Relaxed structures: NbS2

One point defect at a time was put into NbS2: Nb vacancy; B interstitial; N interstitial. The perfect cell has 24 atoms. Its lattice was held, and the atoms relaxed.

NbS2 (P63/mmc), relaxed in rev-vdW-DF2 (VASP):
{"group": "P6_3/mmc", "cell": {"a": 3.325, "c": 11.806}, "sites": [["Nb", "2b", 0, 0, 0.25], ["S", "4f", "1/3", "2/3", 0.1173]]}

A neutral Nb vacancy in NbS2 (P63/mmc), 24-atom cell, relaxed in rev-vdW-DF2 (VASP):
{"group": "P-6m2", "cell": {"a": 6.651, "c": 11.806}, "sites": [["Nb", "1e", "2/3", "1/3", 0], ["Nb", "3j", 0.1708, 0.3417, 0], ["Nb", "3k", 0.1725, 0.345, 0.5], ["S", "2g", 0, 0, 0.3702], ["S", "2h", "1/3", "2/3", 0.136], ["S", "6n", 0.0087, 0.5044, 0.3679], ["S", "6n", 0.3317, 0.1658, 0.1315]]}

A neutral B interstitial in NbS2 (P63/mmc), 24-atom cell, relaxed in rev-vdW-DF2 (VASP):
{"group": "P3m1", "cell": {"a": 6.651, "c": 11.806}, "sites": [["B", "1b", "1/3", "2/3", 0.5497], ["Nb", "1b", "1/3", "2/3", 0.7562], ["Nb", "1c", "2/3", "1/3", 0.2501], ["Nb", "3d", 0.1585, 0.317, 0.2534], ["Nb", "3d", 0.3407, 0.1703, 0.7457], ["S", "1b", "1/3", "2/3", 0.1304], ["S", "1b", "1/3", "2/3", 0.385], ["S", "1c", "2/3", "1/3", 0.6131], ["S", "1c", "2/3", "1/3", 0.8788], ["S", "3d", 0.1643, 0.3287, 0.8791], ["S", "3d", 0.1721, 0.3443, 0.6101], ["S", "3d", 0.3338, 0.1669, 0.1185], ["S", "3d", 0.3369, 0.1685, 0.3854]]}

A neutral N interstitial in NbS2 (P63/mmc), 24-atom cell, relaxed in rev-vdW-DF2 (VASP):
25
Lattice="6.6507 0 0 -3.3254 5.7597 0 0 0 11.8059" pbc="T T T"
S 0.048 1.961 1.334
S 3.381 1.952 1.331
S -1.603 4.821 1.334
S 1.717 4.831 1.407
Nb 0.118 0.068 2.897
Nb 3.338 0.069 2.906
Nb -1.619 2.905 2.909
Nb 1.729 2.856 2.906
S 1.751 4.851 4.415
S 0.04 1.966 4.484
S 3.385 1.954 4.5
S -1.603 4.811 4.484
S 0.443 4.096 6.692
S 1.569 0.906 7.275
S 4.984 1.052 7.362
S 3.403 3.79 7.362
N -0.405 3.606 7.974
Nb 1.529 2.956 8.759
Nb -0.001 5.606 8.759
Nb 3.241 5.711 8.875
Nb 4.857 2.804 9.108
S 1.618 0.934 10.298
S 4.879 0.806 10.486
S 3.138 3.822 10.486
S -0.033 3.821 10.577
